Triclinic Mn8CoNiO10 from first principles

The starting structure is that of CoZn4O5 (P3m1), with the Co on one of its sites replaced by Ni, and Zn replaced by Mn.

Method
VASP relaxed the atoms and the lattice in PBE+U, with PBE PAW potentials (O, Mn_pv, Co, Ni_pv), a 520 eV cutoff, Gaussian smearing of 0.05 eV, U = 3.9 eV on Mn d, U = 3.32 eV on Co d, U = 6.2 eV on Ni d and 8×8×1 k-points along the computed cell's own vectors. r2SCAN was run once at that geometry, with no U, from the same starting spins. The spins are collinear and spin–orbit coupling is left out, so no moment has an orbital part. An atom's moment is the part within a sphere round it, so the atoms' moments needn't add up to the cell's. In a test, such moments on V to Ni lay typically 0.2 to 0.4 μB from measured ordered moments. In a test, a search of spin orders like the one below ended with antiparallel spins for three in four known antiferromagnets, and with parallel ones for seven in eight ferromagnets.

Computing times, on virtual CPUs of a shared Intel Xeon server
Method | k-points | Work | Runs | Total CPU time
PBE+U (VASP) | 8×8×1 | 1 cell of 20 atoms, relaxed | 16 | 11 h
r2SCAN (VASP) | 8×8×1 | 1 cell of 20 atoms, fixed geometry | 1 | 10 h
A total includes any relaxation, mostly from another method's geometry, and further runs for band edges, spin states, other properties or references, whose cells and meshes can differ.

The relaxed crystal lies within 0.1 Å of the higher symmetry P3m1. In a test of crystals so near a higher symmetry, about one in twenty had stopped over 1 meV per atom short of its minimum. The PBE+U formation energy is against the pure elements, each relaxed by the same method but with no U on Mn, Co or Ni. It includes the fitted corrections of Wang et al. (2021) that the Materials Project uses: −0.687 eV for each O, −1.668 eV for each Mn, −1.638 eV for each Co and −2.541 eV for each Ni. In a test on known compounds, such values lay typically 0.05 eV per atom from measured enthalpies, and over 0.18 in one case of ten. It doesn't show whether the crystal is stable against other compounds.

Results
Property | Method and value
Net spin moment of the 20-atom cell | PBE+U gives 5.00 μB, r2SCAN gives 4.98 μB
Formation energy | PBE+U gives −1.780 eV/atom
Volume | PBE+U gives 13.69 Å³ per atom

In PBE+U the state given has antiparallel spins that don't cancel, and a gap at the computed k-points. Its spins started with sizes of 5 μB on Mn, 4 μB on Co and 3 μB on Ni. The crystal was first relaxed from a start with parallel spins, and two other patterns of signs were then tried at that geometry. The lower lay 58 meV per atom of Co, Mn or Ni below the first state, so it was relaxed in its turn and was taken further. The first had parallel spins, with a net moment of 44.74 μB for this cell. An order that wasn't tried may lie lower. While the symmetry was kept, the lowest of these states had partly filled d levels and no gap. So it was relaxed again with no symmetry, which lets the d orbitals fill otherwise. That lowered it by 42 meV per atom, and gave the structure and values here. The orders weren't compared again. Any distortions of under 0.02 Å were then averaged out. The crystal started in the space group P3m1 and ended in P1. That change may belong to this one state at 0 K, and need not be seen in a sample.

Structure
The crystal is triclinic (P1). Its 20-atom cell in JSON:
{"lattice_angstrom": [[3.4197, 0.0213, 0.0006], [-1.6914, 2.9766, -0.001], [0.0044, -0.0068, 26.8035]], "species": ["O", "O", "O", "O", "O", "O", "O", "O", "O", "O", "Mn", "Mn", "Mn", "Mn", "Mn", "Mn", "Mn", "Mn", "Co", "Ni"], "fractional": [[0.9974, 0.9984, 0.0157], [0.997, 0.9978, 0.2194], [0.9979, 0.9975, 0.4229], [0.9993, 0.9993, 0.6265], [0.9985, 0.0016, 0.8217], [0.332, 0.6609, 0.1176], [0.3324, 0.6601, 0.3212], [0.3343, 0.6613, 0.5247], [0.3355, 0.664, 0.7277], [0.3328, 0.6669, 0.9233], [0.9964, 0.9968, 0.0932], [0.9966, 0.9962, 0.2968], [0.9987, 0.9974, 0.5003], [0.9998, 0.0003, 0.7039], [0.9973, 0.003, 0.8991], [0.3328, 0.6615, 0.195], [0.3336, 0.6611, 0.3985], [0.335, 0.6629, 0.602], [0.3335, 0.6659, 0.8012], [0.3354, 0.6599, 0.9966]]}

Spin moments in μB, in the same order of atoms:
PBE+U: −0.03 −0.05 −0.05 −0.05 −0.09 0.05 0.05 0.05 0.02 0.03 4.56 4.56 4.56 4.56 4.57 −4.56 −4.56 −4.56 −2.67 −1.78
r2SCAN: −0.09 −0.08 −0.08 −0.08 −0.11 0.09 0.08 0.08 0.05 0.05 4.43 4.44 4.43 4.44 4.44 −4.43 −4.43 −4.43 −2.59 −1.62